Ga3AlAsSb3 (P3m1)

The starting structure is that of GaSb (P6_3mc), with 1/4 of the Sb replaced by As and 1/4 of the Ga replaced by Al in one ordered arrangement.

How was it computed?
PBE: plane-wave DFT (VASP), gave the structure
MACE-MPA-0: machine-learned potential, relaxed for itself

Computing times, on virtual CPUs of a shared server
Method | k-points | One run
PBE (VASP) | 11×11×3 | 3.1 min on 1 CPU
MACE-MPA-0 | n/a | under 1 s on 1 CPU
One run is the wall time to compute the 8-atom cell from scratch, at fixed geometry with those k-points, plus any analysis of its bands, orbitals and charges, which differs between methods.

The density of states is a broadened average over interpolated bands, and can be 20% or more from the value at the Fermi level itself. The k-mesh alone can make changes of about 3% in the density of states, so its trend here is hardly resolved.

Where are the atoms?
data_Ga3AlAsSb3
_symmetry_space_group_name_H-M 'P3m1'
_symmetry_Int_Tables_number 156
_cell_length_a 4.307
_cell_length_b 4.307
_cell_length_c 14.198
_cell_angle_alpha 90
_cell_angle_beta 90
_cell_angle_gamma 120
loop_
_atom_site_label
_atom_site_fract_x
_atom_site_fract_y
_atom_site_fract_z
Al1 0.3333 0.6667 0.4971
Ga1 0.6667 0.3333 0.24
Ga2 0.3333 0.6667 0.0101
Ga3 0.6667 0.3333 0.7542
As1 0.3333 0.6667 0.1868
Sb1 0.6667 0.3333 0.4305
Sb2 0.6667 0.3333 0.9435
Sb3 0.3333 0.6667 0.6876

What does the calculation predict?
Property | Method and value
Formation energy (eV/atom) | PBE gives −0.175, MACE-MPA-0 gives −0.193
Volume per atom (Å³) | PBE gives 28.51, MACE-MPA-0 gives 28.37
Bulk modulus (GPa) | MACE-MPA-0 gives 52
Density of states at E_F (states/eV per atom) | PBE gives 0.04

It has no band gap in PBE.

What is known of its stability?
At 0 K, MACE-MPA-0 finds no imaginary vibration in a supercell of 32 atoms.